Relaxed structures: InP

In InP, a fraction x of the P atoms was replaced by As. Every composition used one cell of 8 atoms with 4 of these sites, and the atoms and the lattice relaxed.

InP (Cmc21), relaxed in r2SCAN+D3(BJ) (our DFT code):
{"group": "Cmc2_1", "cell": {"a": 4.152, "b": 7.185, "c": 6.815}, "sites": [["In", "4a", 0, 0.1666, 0.9998], ["P", "4a", 0, 0.1668, 0.3743]]}

InP (started in Cmc21), relaxed in HSE06 (our DFT code):
{"group": "P6_3mc", "cell": {"a": 4.167, "c": 6.834}, "sites": [["In", "2b", "1/3", "2/3", 0.5004], ["P", "2b", "1/3", "2/3", 0.1255]]}

InP (started in Cmc21), relaxed in r2SCANh (our DFT code):
{"group": "P6_3mc", "cell": {"a": 4.159, "c": 6.828}, "sites": [["In", "2b", "1/3", "2/3", 0.0002], ["P", "2b", "1/3", "2/3", 0.6257]]}

InP (Cmc21), relaxed in AM05 (SIESTA):
{"group": "Cmc2_1", "cell": {"a": 4.182, "b": 7.237, "c": 6.858}, "sites": [["In", "4a", 0, 0.3334, 0.0003], ["P", "4a", 0, 0.3331, 0.6256]]}

In4AsP3 (Cm), relaxed in HSE06 (our DFT code):
{"group": "Cm", "cell": {"a": 15.592, "b": 4.202, "c": 7.279, "beta": 117.82}, "sites": [["As", "2a", 0.3132, 0, 0.646], ["In", "2a", 0.0039, 0.5, 0.8362], ["In", "2a", 0.2468, 0.5, 0.4082], ["In", "2a", 0.25, 0, 0.9221], ["In", "2a", 0.4999, 0.5, 0.3342], ["P", "2a", 0.061, 0.5, 0.228], ["P", "2a", 0.0641, 0, 0.7303], ["P", "2a", 0.3129, 0.5, 0.1469]]}

In2AsP (Cm), relaxed in rMS-RPBEl (VASP):
{"group": "Cm", "cell": {"a": 15.846, "b": 4.276, "c": 7.396, "beta": 117.78}, "sites": [["As", "2a", 0.0638, 0, 0.7304], ["As", "2a", 0.3114, 0, 0.6443], ["In", "2a", 0.0005, 0.5, 0.8388], ["In", "2a", 0.2475, 0.5, 0.4081], ["In", "2a", 0.2528, 0, 0.9261], ["In", "2a", 0.4998, 0.5, 0.3277], ["P", "2a", 0.0618, 0.5, 0.2283], ["P", "2a", 0.3142, 0.5, 0.1481]]}

In2AsP (Cm), relaxed in r2SCANh (our DFT code):
{"group": "Cm", "cell": {"a": 15.696, "b": 4.227, "c": 7.324, "beta": 117.77}, "sites": [["As", "2a", 0.0645, 0, 0.7311], ["As", "2a", 0.3114, 0, 0.6437], ["In", "2a", 0.0005, 0.5, 0.8381], ["In", "2a", 0.2467, 0.5, 0.4072], ["In", "2a", 0.2536, 0, 0.9265], ["In", "2a", 0.4997, 0.5, 0.3287], ["P", "2a", 0.0613, 0.5, 0.2277], ["P", "2a", 0.3142, 0.5, 0.1487]]}

In2AsP (Cm), relaxed in AM05 (SIESTA):
{"group": "Cm", "cell": {"a": 15.778, "b": 4.258, "c": 7.367, "beta": 117.78}, "sites": [["As", "2a", 0.0644, 0, 0.7313], ["As", "2a", 0.3112, 0, 0.6433], ["In", "2a", 0.0005, 0.5, 0.8385], ["In", "2a", 0.2467, 0.5, 0.4068], ["In", "2a", 0.2537, 0, 0.9268], ["In", "2a", 0.4998, 0.5, 0.3288], ["P", "2a", 0.0612, 0.5, 0.2279], ["P", "2a", 0.3143, 0.5, 0.1484]]}

InAs (Cmc21), relaxed in r2SCAN (our DFT code):
{"group": "Cmc2_1", "cell": {"a": 4.314, "b": 7.461, "c": 7.083}, "sites": [["As", "4a", 0, 0.3331, 0.6257], ["In", "4a", 0, 0.3334, 0.0002]]}

InAs (Cmc21), relaxed in PBEsol (our DFT code):
{"group": "Cmc2_1", "cell": {"a": 4.301, "b": 7.431, "c": 7.056}, "sites": [["As", "4a", 0, 0.1671, 0.1257], ["In", "4a", 0, 0.1666, 0.5002]]}

InAs (Cmc21), relaxed in r2SCAN+D3(BJ) (our DFT code):
{"group": "Cmc2_1", "cell": {"a": 4.293, "b": 7.424, "c": 7.049}, "sites": [["As", "4a", 0, 0.333, 0.6258], ["In", "4a", 0, 0.3334, 0.0001]]}

InAs (Cmc21), relaxed in HSE06 (our DFT code):
{"group": "Cmc2_1", "cell": {"a": 4.312, "b": 7.468, "c": 7.078}, "sites": [["As", "4a", 0, 0.1667, 0.1256], ["In", "4a", 0, 0.1667, 0.5003]]}

InAs (started in Cmc21), relaxed in r2SCANh (our DFT code):
{"group": "P6_3mc", "cell": {"a": 4.298, "c": 7.062}, "sites": [["As", "2b", "1/3", "2/3", 0.1257], ["In", "2b", "1/3", "2/3", 0.5002]]}
